Orthorhombic K3RbBr4 from first principles

This crystal was derived from K3NaCl4 (Cmmm) by replacing Na by Rb, then replacing Cl by Br.

The geometry is from r2SCAN (our DFT code, 500 eV cutoff) under symmetry constraints. Single-point runs followed with the hybrid HSE06 (Quantum ESPRESSO). Values from PBEsol (our DFT code) follow a separate relaxation.

Computing times, on virtual CPUs of a shared AMD EPYC server
Method | k-points | One run
r2SCAN (our DFT code) | 4×4×6 | 38 s on 1 CPU
PBEsol (our DFT code) | 4×4×6 | 25 s on 1 CPU
SCAN+rVV10 (VASP) | 4×4×6 | not given
r2SCAN+D4 (our DFT code) | 4×4×6 | 28 s on 1 CPU
HSE06 (Quantum ESPRESSO) | 2×2×3 | not given
DD-RSH-CAM (our DFT code) | 2×2×3 | 59 s on 1 CPU
HSE06+BSE (VASP) | 3×3×5 | not given
One run is the wall time to compute the 8-atom cell from scratch, at fixed geometry with those k-points, plus any analysis of its bands, orbitals and charges, which differs between methods. One run of DD-RSH-CAM (our DFT code) leaves out the run for its permittivity. The time of a method with +BSE in its name includes its semilocal bands and screening, but not the run whose gap it borrows.

The formation energy's elemental references include the Br2 molecule.

The crystal is orthorhombic (Cmmm). Its primitive cell in POSCAR format:
K3RbBr4
1.0
4.7349 -6.6922 0
4.7349 6.6922 0
0 0 4.7291
Rb Br K
1 4 3
Direct
0.5 0.5 0
0.2415 0.2415 0.5
0.7585 0.7585 0.5
0.7542 0.2458 0
0.2458 0.7542 0
0 0 0
0 0.5 0.5
0.5 0 0.5

Rb has 6 Br at 3.40 Å; K has 6 Br at 3.29 to 3.35 Å.

Band gap (eV): r2SCAN gives 5.00, HSE06 gives 5.42, PBEsol gives 4.29
Formation energy (eV/atom): r2SCAN gives −2.076, PBEsol gives −1.852
Volume per atom (Å³): r2SCAN gives 37.46, PBEsol gives 36.38
Mean static permittivity: r2SCAN gives 4.9, PBEsol gives 5.4
Bulk modulus (GPa): PBEsol gives 15
Harmonic-mean electron mass (m_e): r2SCAN gives 0.388, PBEsol gives 0.369

In r2SCAN the gap is direct; the valence edge is mainly Br p; the conduction edge is mainly K s, Rb s and Br s. The hybrid DD-RSH-CAM in our DFT code disagrees on the band gap, giving 7.71 eV. Excitons were added by the Bethe-Salpeter equation (HSE06+BSE, in VASP), on PBEsol bands moved rigidly to the gap of HSE06. The equation's k-mesh and limited bands can put its refractive index 5% off, or 10% near the absorption edge. HSE06's gap is often 1 to 3 eV too narrow in a wide-gap crystal, and about 1 eV in a thin film, which puts the excitons too low by as much, and an index up to 15% too high. In HSE06+BSE, the mean refractive index at 589 nm is 1.81.

At 0 K, r2SCAN finds no imaginary vibration at the zone centre.